Magnetic moments of MnAl4O7 (C2/c)

The starting structure is that of CdAl4O7 (C2/c), with Cd replaced by Mn.

Method
VASP relaxed the atoms and the lattice in PBE+U, with PBE PAW potentials (O, Al, Mn_pv), a 520 eV cutoff, Gaussian smearing of 0.05 eV, U = 3.9 eV on Mn d and 3×3×5 k-points along the computed cell's own vectors. r2SCAN was run once at that geometry, with no U, from the same starting spins. The spins are collinear and spin–orbit coupling is left out, so no moment has an orbital part. An atom's moment is the part within a sphere round it, so the atoms' moments needn't add up to the cell's. In a test, such moments on V to Ni lay typically 0.2 to 0.4 μB from measured ordered moments. In a test, a search of spin orders like the one below ended with antiparallel spins for three in four known antiferromagnets, and with parallel ones for seven in eight ferromagnets.

Computing times, on virtual CPUs of a shared Intel Xeon server
Method | k-points | Work | Runs | Total CPU time
PBE+U (VASP) | 3×3×5 | 1 cell of 24 atoms, relaxed | 4 | 57 min
r2SCAN (VASP) | 3×3×5 | 1 cell of 24 atoms, fixed geometry | 1 | 32 min
A total includes any relaxation, mostly from another method's geometry, and further runs for band edges, spin states, other properties or references, whose cells and meshes can differ.

The PBE+U formation energy is against the pure elements, each relaxed by the same method but with no U on Mn. It includes the fitted corrections of Wang et al. (2021) that the Materials Project uses: −0.687 eV for each O and −1.668 eV for each Mn. In a test on known compounds, such values lay typically 0.05 eV per atom from measured enthalpies, and over 0.18 in one case of ten. It doesn't show whether the crystal is stable against other compounds.

Results
Net spin moment of the 24-atom cell: PBE+U gives 0.00 μB, r2SCAN gives 0.00 μB
Formation energy: PBE+U gives −3.198 eV/atom
Volume: PBE+U gives 12.06 Å³ per atom

In PBE+U the state given has antiparallel spins that cancel, and a gap at the computed k-points. Its spins started with sizes of 5 μB on Mn. The crystal was first relaxed from a start with parallel spins, and one other pattern of signs was then tried at that geometry. That lay 2 meV per atom of Mn below the first state, so it was relaxed in its turn and is the one given. The first had parallel spins, with a net moment of 10.00 μB for this cell. So small a difference leaves the true order open. The relaxation kept the symmetry of the atoms and their starting spins. Any distortions of under 0.02 Å were then averaged out.

Structure
The crystal is monoclinic (C2/c). Its 24-atom cell in fractional coordinates:
a, b, c = 7.706, 7.706, 5.394 Å; α, β, γ = 102.92°, 102.92°, 70°
O 0.4654 0.5346 0.25
O 0.5346 0.4654 0.75
O 0.0391 0.1833 0.6079
O 0.8167 0.9609 0.8921
O 0.9609 0.8167 0.3921
O 0.1833 0.0391 0.1079
O 0.8642 0.3582 0.1366
O 0.6418 0.1358 0.3634
O 0.1358 0.6418 0.8634
O 0.3582 0.8642 0.6366
O 0.752 0.6431 0.5606
O 0.3569 0.248 0.9394
O 0.248 0.3569 0.4394
O 0.6431 0.752 0.0606
Al 0.0715 0.2377 0.3222
Al 0.7623 0.9285 0.1778
Al 0.9285 0.7623 0.6778
Al 0.2377 0.0715 0.8222
Al 0.6831 0.5591 0.2232
Al 0.4409 0.3169 0.2768
Al 0.3169 0.4409 0.7768
Al 0.5591 0.6831 0.7232
Mn 0.2105 0.7895 0.25
Mn 0.7895 0.2105 0.75

Spin moments in μB, in the same order of atoms:
PBE+U: 0.01 −0.01 −0.02 −0.02 0.02 0.02 −0.02 −0.02 0.02 0.02 0.00 0.00 0.00 0.00 0.00 0.00 0.00 0.00 0.00 0.00 0.00 0.00 4.64 −4.64
r2SCAN: 0.02 −0.02 −0.03 −0.03 0.03 0.03 −0.02 −0.02 0.02 0.02 0.00 0.00 0.00 0.00 0.00 0.00 0.00 0.00 0.00 0.00 0.00 0.00 4.56 −4.56